Relaxed structures: CsAuO

The amount of F in CsAuO was varied, by putting it in place of one O atom in cells of 36 and 12 atoms. In each cell the atoms and the lattice relaxed.

CsAuO (I4/mmm), relaxed in r2SCAN:
{"group": "I4/mmm", "cell": {"a": 10.217, "c": 6.21}, "sites": [["Au", "8h", 0.1455, 0.1455, 0], ["Cs", "8j", 0, 0.3004, 0.5], ["O", "8i", 0, 0.2808, 0]]}

F substituting for O in CsAuO (I4/mmm), 8.33% F, spin-polarized, relaxed in r2SCAN:
{"group": "Imm2", "cell": {"a": 10.22, "b": 18.556, "c": 10.358}, "sites": [["Au", "4c", 0.129, 0, 0.1259], ["Au", "4c", 0.1468, 0, 0.8486], ["Au", "8e", 0.1441, 0.3307, 0.1447], ["Au", "8e", 0.1443, 0.333, 0.8546], ["Cs", "2b", 0, 0.5, 0.2965], ["Cs", "2b", 0, 0.5, 0.6934], ["Cs", "4c", 0.2184, 0, 0.5089], ["Cs", "4d", 0, 0.1608, 0.3052], ["Cs", "4d", 0, 0.166, 0.6938], ["Cs", "8e", 0.1985, 0.3325, 0.4983], ["F", "2a", 0, 0, 0.3555], ["O", "2a", 0, 0, 0.7173], ["O", "4c", 0.2174, 0.5, 0.4925], ["O", "4d", 0, 0.3305, 0.2798], ["O", "4d", 0, 0.3341, 0.7196], ["O", "8e", 0.2222, 0.1682, 0.4996]]}

F substituting for O in CsAuO (I4/mmm), 8.33% F, spin-polarized, relaxed in PBEsol:
{"group": "Imm2", "cell": {"a": 10.1, "b": 18.37, "c": 10.223}, "sites": [["Au", "4c", 0.1294, 0, 0.1268], ["Au", "4c", 0.1475, 0, 0.8495], ["Au", "8e", 0.1448, 0.3309, 0.145], ["Au", "8e", 0.1449, 0.333, 0.8539], ["Cs", "2b", 0, 0.5, 0.2962], ["Cs", "2b", 0, 0.5, 0.694], ["Cs", "4c", 0.2185, 0, 0.5095], ["Cs", "4d", 0, 0.1606, 0.3035], ["Cs", "4d", 0, 0.166, 0.6948], ["Cs", "8e", 0.1988, 0.3324, 0.4981], ["F", "2a", 0, 0, 0.3544], ["O", "2a", 0, 0, 0.7168], ["O", "4c", 0.2144, 0.5, 0.4933], ["O", "4d", 0, 0.3304, 0.2814], ["O", "4d", 0, 0.3339, 0.7175], ["O", "8e", 0.2199, 0.1679, 0.4994]]}

F substituting for O in CsAuO (I4/mmm), 25% F, spin-polarized, relaxed in r2SCAN:
12
Lattice="0 0 6.1389 5.3403 -5.1167 3.0695 5.3403 5.1167 -3.0695" pbc="T T T"
F 3.758 0 0
O 7.688 0 0
Au 9.068 1.483 0
Cs 5.423 2.194 0
Au 6.659 -3.804 3.069
O 5.239 -2.273 3.069
Cs 3.249 0 3.069
Cs 7.292 0 3.069
O 5.239 2.273 3.069
Au 6.659 3.804 3.069
Cs 5.423 -2.194 6.139
Au 9.068 -1.483 6.139

F substituting for O in CsAuO (I4/mmm), 25% F, spin-polarized, relaxed in PBEsol:
12
Lattice="0 0 6.0831 5.2491 -5.0542 3.0416 5.2491 5.0542 -3.0416" pbc="T T T"
F 3.656 0 0
O 7.545 0 0
Au 8.92 1.475 0
Cs 5.332 2.166 0
Au 6.558 -3.75 3.042
O 5.158 -2.209 3.042
Cs 3.164 0 3.042
Cs 7.188 0 3.042
O 5.158 2.209 3.042
Au 6.558 3.75 3.042
Cs 5.332 -2.166 6.083
Au 8.92 -1.475 6.083
